Crystal record: V3Nb3Pt2 (Pmm2)

This crystal was built from Ta3Nb3Pt2 (Pmm2) by replacing Ta by V.

Structure relaxed by r2SCAN in a DFT program. Relaxed separately: the hybrid HSE06, PBEsol and the machine-learned potential MACE-MPA-0.

Computing times, on virtual CPUs of a shared AMD EPYC server
Method | k-points | One run
r2SCAN | 7×7×7 | 90 s on 1 CPU
PBEsol | 7×7×7 | 57 s on 1 CPU
r2SCAN+D3(BJ)-ATM | 7×7×7 | 67 s on 1 CPU
HSE06 | 6×6×6 | 1.7 min on 4 CPUs
MACE-MPA-0 | n/a | under 1 s on 1 CPU
PBEsol+DMFT (w2dynamics) | 8×8×8 | not given
One run is the wall time to compute the 8-atom cell from scratch, at fixed geometry with those k-points, plus any analysis of its bands, orbitals and charges, which differs between methods. DMFT's k-points and times are for primitive cells, which can have fewer atoms, and one run covers its bands and all the iterations of its loop.

HSE06 tends to make a metal's bands too wide and its moments too large, so a GGA is often nearer to measurement. The density of states is a broadened average over interpolated bands, and can be 20% or more from the value at the Fermi level itself.

The crystal is orthorhombic (Pmm2). Its primitive cell in POSCAR format:
V3Nb3Pt2
1.0
5.0368 0 0
0 4.9727 0
0 0 4.9802
Nb V Pt
3 3 2
Direct
0 0 0.4922
0.2514 0.5 0.754
0.7486 0.5 0.754
0 0 0.9973
0.5 0.2481 0.2452
0.5 0.7519 0.2452
0 0.5 0.2467
0.5 0 0.7533

Formation energy (eV/atom): r2SCAN gives −0.406, HSE06 gives −0.448, PBEsol gives −0.376, MACE-MPA-0 gives −0.375
Volume per atom (Å³): r2SCAN gives 15.59, HSE06 gives 15.42, PBEsol gives 15.27, MACE-MPA-0 gives 15.86
Bulk modulus (GPa): PBEsol gives 227, MACE-MPA-0 gives 213
Density of states at E_F (states/eV per atom): r2SCAN gives 1.37, HSE06 gives 0.86, PBEsol gives 1.41
Shear modulus (GPa): PBEsol gives 92, MACE-MPA-0 gives 76
Debye temperature from elasticity (K): PBEsol gives 385, MACE-MPA-0 gives 355
Highest phonon at Γ (cm⁻¹): PBEsol gives 308, MACE-MPA-0 gives 269

It has no band gap in r2SCAN, and the states at the Fermi level are mainly V d and Nb d. It has none in HSE06 either. Dynamical mean-field theory (PBEsol+DMFT in w2dynamics; U = 3 eV and J = 0.48 eV on Nb d; U = 4.9 eV and J = 0.64 eV on V d) describes the paramagnet at 600 K. Such results depend on U and J. The paramagnet is a Fermi liquid. It has a mass enhancement of 1.4 and no large unscreened d moment.

At 0 K, PBEsol finds no imaginary vibration in a supercell of 64 atoms.